Ga4Al4PNSb6 (I-42m)

Ga4Al4PNSb6 was derived from Ga2Al2AsSb3 (P-4m2; itself made from GaSb by substitution) by replacing As by P, then replacing 50% of the P by N in an ordered pattern.

Method
Structure relaxed by PBEsol in the program VASP. Relaxed separately: the machine-learned potential PET-OMAD-S.

Computing times, on virtual CPUs of a shared server
Method | k-points | One run
PBEsol (VASP) | 6×6×6 | 3.6 min on 4 CPUs
PET-OMAD-S | n/a | under 1 s on 1 CPU
One run is the wall time to compute the 16-atom cell from scratch, at fixed geometry with those k-points, plus any analysis of its bands, orbitals and charges, which differs between methods.

The density of states is a broadened average over interpolated bands, and can be 20% or more from the value at the Fermi level itself. The formation energy's elemental references include orthorhombic P.

Structure
data_Ga4Al4PNSb6
_symmetry_space_group_name_H-M 'I-42m'
_symmetry_Int_Tables_number 121
_cell_length_a 5.856
_cell_length_b 5.856
_cell_length_c 23.3
_cell_angle_alpha 90
_cell_angle_beta 90
_cell_angle_gamma 90
loop_
_atom_site_label
_atom_site_fract_x
_atom_site_fract_y
_atom_site_fract_z
Al1 0.2276 0.2276 0.181
Ga1 0.2163 0.2163 0.4555
N1 0 0 0.5
P1 0 0 0
Sb1 0 0.5 0.1121
Sb2 0 0 0.2597

Stability
At 0 K, PET-OMAD-S finds no imaginary vibration in a supercell of 64 atoms. Its PBEsol energy of mixing from Ga2Al2PSb3 and Ga2Al2NSb3 in the P-4m2 structure is −23 meV/atom.

Properties
Property | Method and value
Formation energy (eV/atom) | PBEsol gives −0.035, PET-OMAD-S gives −0.057
Volume per atom (Å³) | PBEsol gives 24.97, PET-OMAD-S gives 24.79
Bulk modulus (GPa) | PET-OMAD-S gives 58
Density of states within 0.4 eV of E_F (states/eV per atom) | PBEsol gives 0.13

It has no band gap in PBEsol.